Relaxed structures: Bi2SeO5

In Bi2SeO5, every Bi atom was replaced by Sc, La or Lu. Each began in the structure of Bi2SeO5, and the atoms and the lattice relaxed within its symmetry.

Bi2SeO5 (Aem2), relaxed in optPBE-vdW (VASP):
{"group": "Aem2", "cell": {"a": 11.513, "b": 16.579, "c": 5.575}, "sites": [["Bi", "4c", 0.1171, 0.25, 0.9889], ["Bi", "4c", 0.3745, 0.25, 0.4649], ["Bi", "8d", 0.111, 0.085, 0.4573], ["O", "4a", 0, 0, 0.2404], ["O", "4c", 0.2014, 0.25, 0.3547], ["O", "8d", 0.0096, 0.1622, 0.1888], ["O", "8d", 0.2391, 0.0503, 0.0928], ["O", "8d", 0.294, 0.1561, 0.755], ["O", "8d", 0.4256, 0.1495, 0.1668], ["Se", "8d", 0.3617, 0.0871, 0.9519]]}

Bi2SeO5 (Aem2), relaxed in r2SCAN+rVV10 (our DFT code):
{"group": "Aem2", "cell": {"a": 11.325, "b": 16.244, "c": 5.475}, "sites": [["Bi", "4c", 0.1194, 0.25, 0.9972], ["Bi", "4c", 0.3789, 0.25, 0.4656], ["Bi", "8d", 0.1112, 0.0851, 0.4623], ["O", "4a", 0, 0, 0.247], ["O", "4c", 0.2045, 0.25, 0.3606], ["O", "8d", 0.0109, 0.1625, 0.1928], ["O", "8d", 0.2302, 0.0549, 0.0768], ["O", "8d", 0.3028, 0.1565, 0.7494], ["O", "8d", 0.4221, 0.1453, 0.1701], ["Se", "8d", 0.3599, 0.0852, 0.9504]]}

Bi2SeO5 (Aem2), relaxed in HSE06+D3(BJ) (our DFT code):
{"group": "Aem2", "cell": {"a": 11.319, "b": 16.16, "c": 5.437}, "sites": [["Bi", "4c", 0.1201, 0.25, 0.9953], ["Bi", "4c", 0.3778, 0.25, 0.4654], ["Bi", "8d", 0.1108, 0.0851, 0.4593], ["O", "4a", 0, 0, 0.2485], ["O", "4c", 0.2052, 0.25, 0.3552], ["O", "8d", 0.0132, 0.1618, 0.1865], ["O", "8d", 0.2342, 0.0531, 0.0841], ["O", "8d", 0.3018, 0.1556, 0.7525], ["O", "8d", 0.4222, 0.1464, 0.1701], ["Se", "8d", 0.3606, 0.0854, 0.9524]]}

Sc2SeO5 (Aem2), unstable to distortion according to a learned potential, relaxed in r2SCAN+rVV10 (our DFT code):
{"group": "Aem2", "cell": {"a": 10.177, "b": 15.221, "c": 5.059}, "sites": [["O", "4a", 0, 0, 0.2054], ["O", "4c", 0.2155, 0.25, 0.2975], ["O", "8d", 0.0081, 0.165, 0.7053], ["O", "8d", 0.2519, 0.0499, 0.1606], ["O", "8d", 0.2758, 0.155, 0.7489], ["O", "8d", 0.4507, 0.1636, 0.1488], ["Sc", "4c", 0.101, 0.25, 0.9701], ["Sc", "4c", 0.3756, 0.25, 0.4667], ["Sc", "8d", 0.1009, 0.0852, 0.4498], ["Se", "8d", 0.3688, 0.0886, 0.9539]]}

Sc2SeO5 (Aem2), unstable to distortion according to a learned potential, relaxed in HSE06+D3(BJ) (our DFT code):
{"group": "Aem2", "cell": {"a": 10.117, "b": 15.145, "c": 5.031}, "sites": [["O", "4a", 0, 0, 0.1985], ["O", "4c", 0.2151, 0.25, 0.2978], ["O", "8d", 0.009, 0.165, 0.7028], ["O", "8d", 0.2546, 0.0501, 0.1648], ["O", "8d", 0.2766, 0.1551, 0.7531], ["O", "8d", 0.4516, 0.1636, 0.1502], ["Sc", "4c", 0.101, 0.25, 0.969], ["Sc", "4c", 0.3752, 0.25, 0.4675], ["Sc", "8d", 0.1004, 0.0855, 0.4444], ["Se", "8d", 0.3699, 0.0889, 0.9554]]}

La2SeO5 (Aem2), relaxed in r2SCAN+rVV10 (our DFT code):
{"group": "Aem2", "cell": {"a": 11.155, "b": 16.578, "c": 5.696}, "sites": [["La", "4c", 0.1121, 0.25, 0.9736], ["La", "4c", 0.3841, 0.25, 0.4703], ["La", "8d", 0.1147, 0.0847, 0.4634], ["O", "4a", 0, 0, 0.2157], ["O", "4c", 0.2079, 0.25, 0.357], ["O", "8d", 0.0064, 0.1647, 0.7156], ["O", "8d", 0.2583, 0.049, 0.1141], ["O", "8d", 0.2903, 0.1495, 0.7617], ["O", "8d", 0.4374, 0.1569, 0.1271], ["Se", "8d", 0.3699, 0.087, 0.947]]}

La2SeO5 (Aem2), relaxed in HSE06+D3(BJ) (our DFT code):
{"group": "Aem2", "cell": {"a": 11.082, "b": 16.455, "c": 5.654}, "sites": [["La", "4c", 0.1117, 0.25, 0.9724], ["La", "4c", 0.3838, 0.25, 0.4706], ["La", "8d", 0.1148, 0.0846, 0.4612], ["O", "4a", 0, 0, 0.2133], ["O", "4c", 0.2081, 0.25, 0.3547], ["O", "8d", 0.0064, 0.1645, 0.714], ["O", "8d", 0.2611, 0.048, 0.1166], ["O", "8d", 0.2907, 0.1492, 0.7645], ["O", "8d", 0.4387, 0.1564, 0.1278], ["Se", "8d", 0.3712, 0.0867, 0.9475]]}

Lu2SeO5 (Aem2), unstable to distortion according to a learned potential, relaxed in r2SCAN+rVV10 (our DFT code):
{"group": "Aem2", "cell": {"a": 10.514, "b": 15.628, "c": 5.269}, "sites": [["Lu", "4c", 0.1042, 0.25, 0.9701], ["Lu", "4c", 0.3804, 0.25, 0.4753], ["Lu", "8d", 0.1065, 0.0856, 0.4477], ["O", "4a", 0, 0, 0.2003], ["O", "4c", 0.2105, 0.25, 0.3198], ["O", "8d", 0.0088, 0.1647, 0.7066], ["O", "8d", 0.2574, 0.0481, 0.1451], ["O", "8d", 0.2821, 0.1541, 0.7573], ["O", "8d", 0.4478, 0.1621, 0.1444], ["Se", "8d", 0.3711, 0.0883, 0.9533]]}

Lu2SeO5 (Aem2), unstable to distortion according to a learned potential, relaxed in HSE06+D3(BJ) (our DFT code):
{"group": "Aem2", "cell": {"a": 10.5, "b": 15.604, "c": 5.265}, "sites": [["Lu", "4c", 0.1041, 0.25, 0.9701], ["Lu", "4c", 0.3801, 0.25, 0.4755], ["Lu", "8d", 0.1064, 0.0856, 0.4445], ["O", "4a", 0, 0, 0.1966], ["O", "4c", 0.2101, 0.25, 0.3205], ["O", "8d", 0.0096, 0.1646, 0.7054], ["O", "8d", 0.26, 0.0484, 0.1464], ["O", "8d", 0.2836, 0.1538, 0.7609], ["O", "8d", 0.4482, 0.1618, 0.1443], ["Se", "8d", 0.372, 0.0887, 0.9542]]}

Lu2SeO5 (Aem2), held on the lattice of Bi2SeO5, relaxed in r2SCAN+rVV10 (our DFT code):
{"group": "Aem2", "cell": {"a": 11.32, "b": 16.245, "c": 5.476}, "sites": [["Lu", "4c", 0.0985, 0.25, 0.9631], ["Lu", "4c", 0.3559, 0.25, 0.4658], ["Lu", "8d", 0.0922, 0.0868, 0.4097], ["O", "4a", 0, 0, 0.1621], ["O", "4c", 0.1982, 0.25, 0.3077], ["O", "8d", 0.0146, 0.1654, 0.6871], ["O", "8d", 0.2427, 0.0628, 0.1522], ["O", "8d", 0.2817, 0.1634, 0.7799], ["O", "8d", 0.4295, 0.1633, 0.1784], ["Se", "8d", 0.3564, 0.0991, 0.9805]]}

Lu2SeO5 (Aem2), held on the lattice of Bi2SeO5, relaxed in HSE06+D3(BJ) (our DFT code):
{"group": "Aem2", "cell": {"a": 11.318, "b": 16.17, "c": 5.44}, "sites": [["Lu", "4c", 0.0978, 0.25, 0.9646], ["Lu", "4c", 0.3558, 0.25, 0.4654], ["Lu", "8d", 0.0933, 0.0865, 0.4115], ["O", "4a", 0, 0, 0.1634], ["O", "4c", 0.1976, 0.25, 0.3095], ["O", "8d", 0.0148, 0.1651, 0.6889], ["O", "8d", 0.2437, 0.0614, 0.1496], ["O", "8d", 0.2836, 0.1619, 0.7789], ["O", "8d", 0.4284, 0.1621, 0.1773], ["Se", "8d", 0.3568, 0.0979, 0.9794]]}
